Computed properties of MnRhO4 (P21)

MnRhO4 was derived from MnCoO4 (P21) by replacing Co by Rh.

Our DFT code relaxed the cell in rVV10, with our DFT code's soft PAW datasets, plane waves to 420 eV, Gaussian smearing of 0.1 eV. That geometry also served for all-electron LDA (FLEUR).

Computing times, on virtual CPUs of a shared AMD EPYC server
Method | k-points | One run
rVV10 (our DFT code) | 11×4×6 | 3 min on 1 CPU
LDA (FLEUR) | 11×4×6 | not given
r2SCAN+D3(BJ) (our DFT code) | 11×4×6 | 90 s on 2 CPUs
HSE06+D3(BJ) (VASP) | 6×2×4 | not given
PBEsol+DMFT (w2dynamics) | 12×8×4 | not given
One run is the wall time to compute the 12-atom cell from scratch, at fixed geometry with those k-points, plus any analysis of its bands, orbitals and charges, which differs between methods. DMFT's k-points and times are for primitive cells, which can have fewer atoms, and one run covers its bands and all the iterations of its loop.

rVV10 often misses the gap of magnetic compounds like this one. The formation energy's elemental references include antiferromagnetic fcc Mn. The density of states is a broadened average over interpolated bands, and can be 20% or more from the value at the Fermi level itself. Bulk MnRhO4 was computed with parallel spins. At its relaxed geometry under rVV10, the lower of two antiparallel starts ends about 40 meV per magnetic atom higher, and no other order was tried. The geometry comes from the rVV10 functional, which tends to make lattice constants too large, by up to about 3%.

{"space_group": "P21 (No. 4)", "abc_angstrom": [2.987, 8.775, 5.203], "angles": [90, 90.29, 90], "sites": [["O", "2a", 0.1332, 0.6084, 0.0301], ["O", "2a", 0.132, 0.3903, 0.7226], ["O", "2a", 0.6315, 0.391, 0.1961], ["O", "2a", 0.3672, 0.1105, 0.4419], ["Mn", "2a", 0.3678, 0.9996, 0.124], ["Rh", "2a", 0.1323, 0.5001, 0.3772]]}

At 0 K, rVV10 finds a vibration that is very soft or unstable.

Property | rVV10 | LDA
Formation energy (eV/atom) | −1.259 | n/a
Spin moment per atom (μB) | 0.35 | 0.37
Volume per atom (Å³) | 11.36 | n/a
Density of states within 0.4 eV of E_F (states/eV per atom) | 0.50 | 0.56
Highest phonon at Γ (cm⁻¹) | 551 | n/a

It has no band gap in rVV10, and the states at the Fermi level are mainly Rh d and O p. The hybrid HSE06+D3(BJ) in our DFT code has no result, as its electronic state failed the program's own checks. Dynamical mean-field theory (PBEsol+DMFT in w2dynamics; U = 6.8 eV and J = 0.76 eV on Mn d; U = 4.5 eV and J = 0.67 eV on Rh d; a static U of 8 eV on O p) describes the paramagnet at 600 K. Such results depend on U and J, and some true Mott insulators stay metals. The paramagnet is a bad metal, in which d electrons of Mn and Rh scatter too strongly to form quasiparticles, so it has no mass enhancement. It has unscreened d moments of up to 3.0 μB.